Relaxed structures: Cu3N

The amount of As in Cu3N was varied, by putting it in place of one Cu atom in cells of 32, 16 and 8 atoms. In each cell the atoms and the lattice relaxed.

Cu3N (Pm-3m), relaxed in rMS-RPBEl (VASP):
{"group": "Pm-3m", "cell": {"a": 3.807}, "sites": [["Cu", "3c", 0, 0.5, 0.5], ["N", "1b", 0.5, 0.5, 0.5]]}

As substituting for Cu in Cu3N (Pm-3m), 4.17% As, relaxed in r2SCAN (our DFT code):
{"group": "P4/mmm", "cell": {"a": 7.552, "c": 7.776}, "sites": [["As", "1a", 0, 0, 0], ["Cu", "1b", 0, 0, 0.5], ["Cu", "1c", 0.5, 0.5, 0], ["Cu", "1d", 0.5, 0.5, 0.5], ["Cu", "2e", 0, 0.5, 0.5], ["Cu", "2f", 0, 0.5, 0], ["Cu", "8s", 0, 0.251, 0.2568], ["Cu", "8t", 0.2501, 0.5, 0.2498], ["N", "2g", 0, 0, 0.2715], ["N", "2h", 0.5, 0.5, 0.2502], ["N", "4i", 0, 0.5, 0.249]]}

As substituting for Cu in Cu3N (Pm-3m), 4.17% As, relaxed in PBEsol (our DFT code):
{"group": "P4/mmm", "cell": {"a": 7.503, "c": 7.736}, "sites": [["As", "1a", 0, 0, 0], ["Cu", "1b", 0, 0, 0.5], ["Cu", "1c", 0.5, 0.5, 0], ["Cu", "1d", 0.5, 0.5, 0.5], ["Cu", "2e", 0, 0.5, 0.5], ["Cu", "2f", 0, 0.5, 0], ["Cu", "8s", 0, 0.251, 0.2526], ["Cu", "8t", 0.2501, 0.5, 0.2505], ["N", "2g", 0, 0, 0.2721], ["N", "2h", 0.5, 0.5, 0.2501], ["N", "4i", 0, 0.5, 0.2494]]}

As substituting for Cu in Cu3N (Pm-3m), 8.33% As, relaxed in r2SCAN (our DFT code):
{"group": "I4/mmm", "cell": {"a": 7.506, "c": 8.027}, "sites": [["As", "2a", 0, 0, 0], ["Cu", "2b", 0, 0, 0.5], ["Cu", "4c", 0, 0.5, 0], ["Cu", "16n", 0, 0.2503, 0.2502], ["N", "4d", 0, 0.5, 0.25], ["N", "4e", 0, 0, 0.2762]]}

As substituting for Cu in Cu3N (Pm-3m), 8.33% As, relaxed in PBEsol (our DFT code):
{"group": "I4/mmm", "cell": {"a": 7.453, "c": 7.993}, "sites": [["As", "2a", 0, 0, 0], ["Cu", "2b", 0, 0, 0.5], ["Cu", "4c", 0, 0.5, 0], ["Cu", "16n", 0, 0.2501, 0.245], ["N", "4d", 0, 0.5, 0.25], ["N", "4e", 0, 0, 0.277]]}

As substituting for Cu in Cu3N (Pm-3m), 8.33% As, relaxed in rMS-RPBEl (VASP):
{"group": "I4/mmm", "cell": {"a": 7.538, "c": 8.111}, "sites": [["As", "2a", 0, 0, 0], ["Cu", "2b", 0, 0, 0.5], ["Cu", "4c", 0, 0.5, 0], ["Cu", "16n", 0, 0.2497, 0.2366], ["N", "4d", 0, 0.5, 0.25], ["N", "4e", 0, 0, 0.2773]]}

As substituting for Cu in Cu3N (Pm-3m), 16.7% As, relaxed in r2SCAN (our DFT code):
{"group": "I-42m", "cell": {"a": 5.084, "c": 8.916}, "sites": [["As", "2b", 0, 0, 0.5], ["Cu", "2a", 0, 0, 0], ["Cu", "8i", 0.238, 0.238, 0.702], ["N", "4e", 0, 0, 0.2089]]}

As substituting for Cu in Cu3N (Pm-3m), 16.7% As, relaxed in PBEsol (our DFT code):
{"group": "I-42m", "cell": {"a": 5.082, "c": 8.771}, "sites": [["As", "2b", 0, 0, 0.5], ["Cu", "2a", 0, 0, 0], ["Cu", "8i", 0.2399, 0.2399, 0.7034], ["N", "4e", 0, 0, 0.2114]]}

As substituting for Cu in Cu3N (Pm-3m), 16.7% As, relaxed in rMS-RPBEl (VASP):
{"group": "I-42m", "cell": {"a": 5.149, "c": 8.867}, "sites": [["As", "2b", 0, 0, 0.5], ["Cu", "2a", 0, 0, 0], ["Cu", "8i", 0.2391, 0.2391, 0.702], ["N", "4e", 0, 0, 0.2118]]}
